Relaxed structures: WCrGe2Si2

Films of WCrGe2Si2 with (010) faces were cut to different thicknesses. Each has the bulk's composition, and bare surfaces. Indices refer to the conventional cell of the ordered crystal (Amm2). On the tetragonal axes of the simpler crystal in which Cr and W aren't told apart, (010) is of the type {110}. The in-plane lattice was held at the bulk's, and all atoms relaxed.

The (010) surface of WCrGe2Si2 (Amm2), 4.6 Å film, relaxed in PBE (doubtful):
12
Lattice="4.57 0 0 0 7.9591 0 0 0 15.2867" pbc="T T F"
Ge 0 1.252 6.189
Ge 2.285 5.424 6.201
Si 2.285 2.541 6.532
Si 0 6.667 6.537
W 0 3.994 6.657
Cr 2.285 0.021 6.909
Cr 2.285 4 8.378
W 0 0.015 8.63
Si 0 2.687 8.749
Si 2.285 6.52 8.755
Ge 2.285 1.444 9.086
Ge 0 5.232 9.097

The (010) surface of WCrGe2Si2 (Amm2), 6.9 Å film, relaxed in PBE (doubtful):
18
Lattice="4.57 0 0 0 7.9591 0 0 0 17.5735" pbc="T T F"
Ge 0 1.217 6.255
Ge 2.285 5.3 6.363
Si 0 6.701 6.521
Si 2.285 2.698 6.574
W 0 3.95 6.636
Cr 2.285 7.929 6.746
W 0 0.031 8.787
Ge 2.285 1.353 8.787
Si 0 2.693 8.787
Cr 2.285 4.016 8.787
Ge 0 5.289 8.787
Si 2.285 6.638 8.787
Cr 2.285 7.929 10.828
W 0 3.95 10.937
Si 2.285 2.698 10.999
Si 0 6.701 11.052
Ge 2.285 5.3 11.21
Ge 0 1.217 11.319

The (010) surface of WCrGe2Si2 (Amm2), 9.1 Å film, relaxed in PBE (doubtful):
24
Lattice="4.57 0 0 0 7.9591 0 0 0 19.8602" pbc="T T F"
Ge 0 1.225 6.275
Ge 2.285 5.304 6.382
Si 0 6.704 6.492
Si 2.285 2.708 6.564
W 0 3.95 6.6
Cr 2.285 7.93 6.718
Si 0 2.695 8.749
Ge 2.285 1.348 8.794
Cr 2.285 3.967 8.828
Ge 0 5.28 8.771
Si 2.285 6.655 8.783
W 0 7.947 8.79
Cr 2.285 7.946 11.032
Ge 0 1.3 11.089
Si 2.285 2.675 11.077
W 0 3.968 11.07
Ge 2.285 5.327 11.066
Si 0 6.674 11.111
Cr 2.285 3.951 13.142
Si 2.285 6.687 13.296
W 0 7.93 13.26
Si 0 2.725 13.368
Ge 2.285 1.325 13.478
Ge 0 5.205 13.585
